Relaxed structures: HgCdS2

In HgCdS2, one Cd atom in 9 (site 2 of 3) was replaced by Cu or Ga. All runs used one cell of 36 atoms, in which the atoms and the lattice relaxed.

Cu substituting for Cd (site 2 of 3) in HgCdS2 (Cm), 1 in 9, spin-polarized, relaxed in PBE:
36
Lattice="-2.6713 0 9.5865 7.7361 6.2825 -0.0003 -7.7361 6.2825 0.0003" pbc="T T T"
Hg 4.139 4.16 0.547
Hg 4.139 8.405 0.547
Hg -3.582 6.282 0.641
Hg 0.545 2.036 1.126
Hg 0.57 6.282 1.057
Hg 0.545 10.529 1.126
S 0.331 4.192 2.559
S 0.331 8.373 2.559
S -7.207 6.282 2.71
S -3.203 2.08 3.089
S -3.203 10.485 3.089
S -3.395 6.282 3.194
Cd -1.96 4.23 3.729
Cd 5.9 6.282 3.726
Cd -1.96 8.335 3.729
Cd 2.242 4.145 4.269
Cu -5.471 6.282 4.263
Cd 2.242 8.42 4.269
S -5.622 4.353 5.576
S -5.622 8.212 5.576
S 2.072 6.282 5.695
S -1.534 4.158 6.257
S -9.29 6.282 6.264
S -1.534 8.407 6.257
Hg -0.101 2.061 6.845
Hg -0.101 10.504 6.845
Hg -0.232 6.282 6.881
Cd -3.829 4.202 7.42
Cd -3.829 8.363 7.42
Cd 3.92 6.282 7.465
S -3.984 2.106 8.903
S -4.017 6.282 8.908
S -3.984 10.459 8.903
S -7.589 4.205 9.433
S 0.168 6.282 9.441
S -7.589 8.36 9.433

Ga substituting for Cd (site 2 of 3) in HgCdS2 (Cm), 1 in 9, relaxed in PBE:
36
Lattice="-2.6892 0 9.6712 7.7864 6.313 -0.0008 -7.7864 6.313 0.0008" pbc="T T T"
Hg 4.213 4.221 0.521
Hg -3.635 6.313 0.515
Hg 4.213 8.405 0.521
Hg 0.6 2.167 1.087
Hg 0.581 6.313 1.092
Hg 0.6 10.459 1.087
S 0.294 4.227 2.624
S 0.294 8.399 2.624
S -7.257 6.313 2.72
S -3.23 2.08 3.103
S -3.23 10.546 3.103
S -3.443 6.313 3.2
Cd -2.002 4.21 3.794
Cd 5.916 6.313 3.78
Cd -2.002 8.416 3.794
Cd 2.26 4.197 4.266
Ga -5.527 6.313 4.307
Cd 2.26 8.429 4.266
S -5.668 4.374 5.646
S -5.668 8.252 5.646
S 2.103 6.313 5.745
S -1.544 4.211 6.303
S -9.353 6.313 6.309
S -1.544 8.415 6.303
Hg -0.219 2.088 6.968
Hg -0.186 6.313 6.971
Hg -0.219 10.538 6.968
Cd -3.805 4.244 7.519
Cd 3.958 6.313 7.527
Cd -3.805 8.382 7.519
S -3.987 2.118 8.966
S -4.018 6.313 9.004
S -3.987 10.508 8.966
S -7.611 4.193 9.52
S 0.158 6.313 9.533
S -7.611 8.433 9.52
